Relaxed structures: Ni7GaAs2

Films of Ni7GaAs2 with (100) faces were cut to different thicknesses. Each has the bulk's composition, and bare surfaces. Indices refer to the conventional cell of the ordered crystal (I4/mmm). The in-plane lattice was held at the bulk's, and all atoms relaxed.

Ni7GaAs2 (I4/mmm), relaxed in r2SCAN+rVV10:
{"group": "I4/mmm", "cell": {"a": 3.616, "c": 18.647}, "sites": [["As", "4e", 0, 0, 0.1696], ["Ga", "2b", 0, 0, 0.5], ["Ni", "2a", 0, 0, 0], ["Ni", "4d", 0, 0.5, 0.25], ["Ni", "8g", 0, 0.5, 0.0919]]}

The (100) surface of Ni7GaAs2 (I4/mmm), 3.6 Å film, relaxed in r2SCAN (doubtful: the cells may differ in a second way, such as a distortion that only some of them made, so their differences needn't come from the stated change):
20
Lattice="18.6859 0 0 0 3.6308 0 0 0 14.8048" pbc="T T F"
Ga 0 1.815 5.857
Ni 1.476 0 6.043
Ni 17.21 0 6.043
Ni 5.098 0 6.766
Ni 13.588 0 6.766
As 6.378 1.815 6.951
Ni 9.343 1.815 6.979
As 12.307 1.815 6.951
Ni 7.734 0 7.059
Ni 10.952 0 7.059
Ni 1.609 1.815 7.745
Ni 17.077 1.815 7.745
Ni 0 0 7.826
As 2.965 0 7.854
As 15.721 0 7.854
Ni 4.245 1.815 8.039
Ni 14.441 1.815 8.039
Ni 7.867 1.815 8.762
Ni 10.819 1.815 8.762
Ga 9.343 0 8.948

The (100) surface of Ni7GaAs2 (I4/mmm), 3.6 Å film, relaxed in PBEsol (doubtful: the cells may differ in a second way, such as a distortion that only some of them made, so their differences needn't come from the stated change):
20
Lattice="18.704 0 0 0 3.6096 0 0 0 14.8048" pbc="T T F"
Ga 0 1.805 5.871
Ni 1.497 0 6.048
Ni 17.207 0 6.048
Ni 5.097 0 6.758
Ni 13.608 0 6.758
As 6.38 1.805 6.954
Ni 9.352 1.805 6.985
As 12.324 1.805 6.954
Ni 7.734 0 7.055
Ni 10.97 0 7.055
Ni 0 0 7.82
Ni 1.618 1.805 7.75
Ni 17.086 1.805 7.75
As 2.972 0 7.851
As 15.732 0 7.851
Ni 4.256 1.805 8.047
Ni 14.449 1.805 8.047
Ni 7.855 1.805 8.757
Ni 10.849 1.805 8.757
Ga 9.352 0 8.934

The (100) surface of Ni7GaAs2 (I4/mmm), 3.6 Å film, relaxed in r2SCAN+rVV10 (doubtful: the cells may differ in a second way, such as a distortion that only some of them made, so their differences needn't come from the stated change):
20
Lattice="18.6473 0 0 0 3.6164 0 0 0 14.8048" pbc="T T F"
Ga 0 1.808 5.997
Ni 1.5 0 6.157
Ni 17.147 0 6.157
Ni 5.042 0 6.736
Ni 13.606 0 6.736
As 6.338 1.808 6.841
As 12.31 1.808 6.841
Ni 7.696 0 6.948
Ni 10.951 0 6.948
Ni 9.324 1.808 6.883
Ni 0 0 7.921
Ni 1.628 1.808 7.857
Ni 17.019 1.808 7.857
As 2.986 0 7.963
As 15.661 0 7.963
Ni 4.282 1.808 8.069
Ni 14.365 1.808 8.069
Ni 7.823 1.808 8.648
Ni 10.824 1.808 8.648
Ga 9.324 0 8.808

The (100) surface of Ni7GaAs2 (I4/mmm), 5.4 Å film, relaxed in r2SCAN (doubtful: the cells may differ in a second way, such as a distortion that only some of them made, so their differences needn't come from the stated change):
30
Lattice="18.6859 0 0 0 3.6308 0 0 0 16.6096" pbc="T T F"
As 6.268 1.815 6.313
As 12.418 1.815 6.313
Ga 0 1.815 6.54
Ni 1.635 0 6.634
Ni 7.582 0 6.59
Ni 11.103 0 6.59
Ni 17.051 0 6.634
Ni 4.962 0 6.671
Ni 13.724 0 6.671
Ni 9.343 1.815 6.681
Ni 0 0 8.305
As 3.283 0 8.305
Ga 9.343 0 8.305
As 15.403 0 8.305
Ni 1.795 1.815 8.305
Ni 4.791 1.815 8.305
Ni 7.496 1.815 8.305
Ni 11.189 1.815 8.305
Ni 13.894 1.815 8.305
Ni 16.891 1.815 8.305
Ni 4.962 0 9.938
Ni 13.724 0 9.938
Ni 9.343 1.815 9.928
Ni 1.635 0 9.975
Ni 7.582 0 10.019
Ni 11.103 0 10.019
Ni 17.051 0 9.975
Ga 0 1.815 10.07
As 6.268 1.815 10.297
As 12.418 1.815 10.297

The (100) surface of Ni7GaAs2 (I4/mmm), 5.4 Å film, relaxed in PBEsol (doubtful: the cells may differ in a second way, such as a distortion that only some of them made, so their differences needn't come from the stated change):
30
Lattice="18.704 0 0 0 3.6096 0 0 0 16.6096" pbc="T T F"
As 6.279 1.805 6.306
As 12.425 1.805 6.306
Ni 1.655 0 6.641
Ni 7.597 0 6.592
Ni 11.107 0 6.592
Ni 17.049 0 6.641
Ga 0 1.805 6.551
Ni 4.974 0 6.678
Ni 13.73 0 6.678
Ni 9.352 1.805 6.684
Ni 0 0 8.305
As 3.296 0 8.305
Ga 9.352 0 8.305
As 15.408 0 8.305
Ni 1.804 1.805 8.305
Ni 4.814 1.805 8.305
Ni 7.489 1.805 8.305
Ni 11.215 1.805 8.305
Ni 13.89 1.805 8.305
Ni 16.9 1.805 8.305
Ni 4.974 0 9.931
Ni 13.73 0 9.931
Ni 9.352 1.805 9.926
Ni 1.655 0 9.968
Ni 7.597 0 10.017
Ni 11.107 0 10.017
Ni 17.049 0 9.968
Ga 0 1.805 10.059
As 6.279 1.805 10.303
As 12.425 1.805 10.303

The (100) surface of Ni7GaAs2 (I4/mmm), 5.4 Å film, relaxed in r2SCAN+rVV10 (doubtful: the cells may differ in a second way, such as a distortion that only some of them made, so their differences needn't come from the stated change):
30
Lattice="18.6473 0 0 0 3.6164 0 0 0 16.6096" pbc="T T F"
As 6.251 1.808 6.31
As 12.397 1.808 6.31
Ga 0 1.808 6.542
Ni 1.639 0 6.634
Ni 7.566 0 6.595
Ni 11.081 0 6.595
Ni 17.008 0 6.634
Ni 4.938 0 6.665
Ni 13.709 0 6.665
Ni 9.324 1.808 6.685
Ni 0 0 8.305
As 3.276 0 8.305
Ga 9.324 0 8.305
As 15.371 0 8.305
Ni 1.789 1.808 8.305
Ni 4.787 1.808 8.305
Ni 7.475 1.808 8.305
Ni 11.172 1.808 8.305
Ni 13.86 1.808 8.305
Ni 16.859 1.808 8.305
Ni 4.938 0 9.945
Ni 13.709 0 9.945
Ni 9.324 1.808 9.925
Ni 1.639 0 9.976
Ni 7.566 0 10.015
Ni 11.081 0 10.015
Ni 17.008 0 9.976
Ga 0 1.808 10.068
As 6.251 1.808 10.3
As 12.397 1.808 10.3

The (100) surface of Ni7GaAs2 (I4/mmm), 7.2 Å film, relaxed in r2SCAN (doubtful: the cells may differ in a second way, such as a distortion that only some of them made, so their differences needn't come from the stated change):
40
Lattice="18.6859 0 0 0 3.6308 0 0 0 18.4144" pbc="T T F"
Ga 0 1.815 5.924
Ni 1.448 0 5.975
Ni 17.238 0 5.975
As 6.701 1.815 6.587
As 11.985 1.815 6.587
Ni 7.984 0 7.1
Ni 10.702 0 7.1
As 3.29 0 7.321
As 15.396 0 7.321
Ni 5.589 0 7.52
Ni 13.097 0 7.52
Ni 9.343 1.815 7.582
Ni 1.818 1.815 7.667
Ni 16.868 1.815 7.667
Ni 0 0 7.864
Ni 4.233 1.815 8.523
Ni 14.453 1.815 8.523
Ni 7.151 1.815 8.946
Ni 11.535 1.815 8.946
Ga 9.343 0 9.096
Ga 0 1.815 9.318
Ni 2.192 0 9.469
Ni 16.493 0 9.469
Ni 5.11 0 9.892
Ni 13.576 0 9.892
Ni 9.343 1.815 10.55
Ni 7.525 0 10.748
Ni 11.161 0 10.748
Ni 0 0 10.832
Ni 3.754 1.815 10.894
Ni 14.932 1.815 10.894
As 6.053 1.815 11.094
As 12.633 1.815 11.094
Ni 1.359 1.815 11.314
Ni 17.327 1.815 11.314
As 2.642 0 11.827
As 16.044 0 11.827
Ni 7.895 1.815 12.439
Ni 10.791 1.815 12.439
Ga 9.343 0 12.491

The (100) surface of Ni7GaAs2 (I4/mmm), 7.2 Å film, relaxed in PBEsol (doubtful: the cells may differ in a second way, such as a distortion that only some of them made, so their differences needn't come from the stated change):
40
Lattice="18.704 0 0 0 3.6096 0 0 0 18.4144" pbc="T T F"
Ga 0 1.805 5.94
Ni 1.462 0 5.985
Ni 17.242 0 5.985
As 6.707 1.805 6.591
As 11.997 1.805 6.591
Ni 7.993 0 7.111
Ni 10.711 0 7.111
As 3.312 0 7.305
As 15.392 0 7.305
Ni 5.608 0 7.543
Ni 13.096 0 7.543
Ni 9.352 1.805 7.606
Ni 1.832 1.805 7.673
Ni 16.872 1.805 7.673
Ni 0 0 7.864
Ni 4.238 1.805 8.518
Ni 14.467 1.805 8.518
Ni 7.114 1.805 8.949
Ni 11.59 1.805 8.949
Ga 9.352 0 9.106
Ga 0 1.805 9.308
Ni 2.238 0 9.466
Ni 16.466 0 9.466
Ni 5.115 0 9.896
Ni 13.59 0 9.896
Ni 9.352 1.805 10.55
Ni 7.52 0 10.741
Ni 11.184 0 10.741
Ni 0 0 10.808
Ni 3.744 1.805 10.871
Ni 14.96 1.805 10.871
As 6.04 1.805 11.109
As 12.664 1.805 11.109
Ni 1.359 1.805 11.303
Ni 17.345 1.805 11.303
As 2.645 0 11.823
As 16.059 0 11.823
Ni 7.89 1.805 12.429
Ni 10.814 1.805 12.429
Ga 9.352 0 12.475

The (100) surface of Ni7GaAs2 (I4/mmm), 7.2 Å film, relaxed in r2SCAN+rVV10 (doubtful: the cells may differ in a second way, such as a distortion that only some of them made, so their differences needn't come from the stated change):
40
Lattice="18.6473 0 0 0 3.6164 0 0 0 18.4144" pbc="T T F"
Ga 0 1.808 5.932
Ni 1.452 0 5.974
Ni 17.195 0 5.974
As 6.686 1.808 6.584
As 11.961 1.808 6.584
Ni 7.967 0 7.115
Ni 10.68 0 7.115
As 3.289 0 7.315
As 15.358 0 7.315
Ni 5.581 0 7.53
Ni 13.066 0 7.53
Ni 9.324 1.808 7.599
Ni 1.816 1.808 7.669
Ni 16.831 1.808 7.669
Ni 0 0 7.859
Ni 4.222 1.808 8.525
Ni 14.426 1.808 8.525
Ni 7.125 1.808 8.947
Ni 11.523 1.808 8.947
Ga 9.324 0 9.106
Ga 0 1.808 9.308
Ni 2.199 0 9.467
Ni 16.448 0 9.467
Ni 5.102 0 9.889
Ni 13.545 0 9.889
Ni 9.324 1.808 10.555
Ni 7.507 0 10.745
Ni 11.14 0 10.745
Ni 0 0 10.815
Ni 3.742 1.808 10.884
Ni 14.905 1.808 10.884
As 6.035 1.808 11.1
As 12.613 1.808 11.1
Ni 1.356 1.808 11.3
Ni 17.291 1.808 11.3
As 2.638 0 11.831
As 16.01 0 11.831
Ni 7.872 1.808 12.441
Ni 10.776 1.808 12.441
Ga 9.324 0 12.483
